Computed properties of La6CN2O3 (C2/m)

The starting structure is a calculated one from the Alexandria database (agm004595923).

How was it computed?
Our DFT code relaxed the cell in r2SCAN, with our DFT code's soft PAW datasets, plane waves to 500 eV, Gaussian smearing of 0.1 eV. A copy was also relaxed with PBEsol (our DFT code), the machine-learned potential MACE-MPA-0 and the hybrid HISS (our DFT code).

Computing times, on virtual CPUs of a shared AMD EPYC server
Method | k-points | One run
r2SCAN (our DFT code) | 8×4×8 | 2.5 min on 1 CPU
r2SCAN (VASP) | 8×4×8 | not given
PBEsol (our DFT code) | 8×4×8 | 96 s on 1 CPU
r2SCAN+D3(BJ)-ATM (our DFT code) | 8×4×8 | 1.9 min on 1 CPU
SCAN+rVV10 (VASP) | 8×4×8 | not given
HISS (our DFT code) | 8×4×8 | 1.7 min on 8 CPUs
HSE06 (our DFT code) | 8×4×8 | 1.7 min on 8 CPUs
MACE-MPA-0 | n/a | under 1 s on 1 CPU
One run is the wall time to compute the 12-atom cell from scratch, at fixed geometry with those k-points, plus any analysis of its bands, orbitals and charges, which differs between methods.

The formation energy's elemental references include diamond-cubic C. HISS tends to make a metal's bands too wide and its moments too large, so a GGA is often nearer to measurement. HISS is a doubly range-separated hybrid on PBE, with exact exchange only at middle range. The density of states is a broadened average over interpolated bands, and can be 20% or more from the value at the Fermi level itself.

What does the calculation predict?
Method | Formation energy (eV/atom) | Bulk modulus (GPa) | Density of states within 0.4 eV of E_F (states/eV per atom) | Shear modulus (GPa)
r2SCAN | −2.153 | n/a | 0.24 | n/a
PBEsol | −1.990 | 129 | 0.25 | 66
MACE-MPA-0 | −2.046 | 111 | n/a | 61
HISS | n/a | n/a | 0.19 | n/a

What is known of its stability?
At 0 K, PBEsol finds no imaginary vibration at the zone centre.

Where are the atoms?
The crystal is monoclinic (C2/m). Its primitive cell in POSCAR format:
La6CN2O3
1.0
0 3.7345 0
-1.6835 0 7.2373
8.098 -1.8673 0.0044
C N O La
1 2 3 6
Direct
0 0 0
0.3297 0.6613 0.6594
0.6703 0.3387 0.3406
0 0.5 0
0.3343 0.1703 0.6686
0.6657 0.8297 0.3314
0.166 0.0858 0.3321
0.834 0.9142 0.6679
0.1682 0.58 0.3363
0.8318 0.42 0.6637
0.4991 0.7506 0.9983
0.5009 0.2494 0.0017